Trigonal Ti2Co8NiGa from first principles

Ti2Co8NiGa was modelled from Nb2Co8NiAl (P3m1; itself made from NbCo4Al by substitution) by replacing Al by Ga, then replacing Nb by Ti.

How was it computed?
The geometry is from PBEsol (VASP, 450 eV cutoff) under symmetry constraints. Values from the machine-learned potential MACE-MPA-0 follow a separate relaxation.

Computing times, on virtual CPUs of a shared Intel Xeon server
Method | k-points | One run
PBEsol (VASP) | 7×7×4 | not given
r2SCAN (GPAW) | 7×7×4 | 13 min on 8 CPUs
MACE-MPA-0 | n/a | under 1 s on 1 CPU
One run is the wall time to compute the 12-atom cell from scratch, at fixed geometry with those k-points, plus any analysis of its bands, orbitals and charges, which differs between methods.

The density of states is a broadened average over interpolated bands, and can be 20% or more from the value at the Fermi level itself. The spins were started parallel, and another order may lie lower.

Where are the atoms?
The crystal is trigonal (P3m1). Its primitive cell in extended XYZ format, in Å:
12
Lattice="4.6069 0 0 -2.3034 3.9897 0 0 0 7.4852" pbc="T T T"
Ga 2.303 1.33 4.118
Co 0 2.66 3.752
Co 0 2.66 0.009
Co 3.427 1.978 1.878
Co 1.18 1.978 1.878
Co 2.303 0.033 1.878
Co 1.184 3.343 5.613
Co -1.184 3.343 5.613
Co 0 1.293 5.613
Ni 0 0 3.285
Ti 2.303 1.33 6.883
Ti 0 0 0.651

What does the calculation predict?
Property | PBEsol | MACE-MPA-0
Formation energy (eV/atom) | −0.165 | −0.155
Spin moment per atom (μB) | 0.57 | n/a
Volume per atom (Å³) | 11.46 | 12.16
Bulk modulus (GPa) | n/a | 184
Density of states within 0.4 eV of E_F (states/eV per atom) | 1.34 | n/a

It has no band gap in PBEsol, and the states at the Fermi level are mainly Co d.

What is known of its stability?
At 0 K, MACE-MPA-0 finds no imaginary vibration in a supercell of 48 atoms.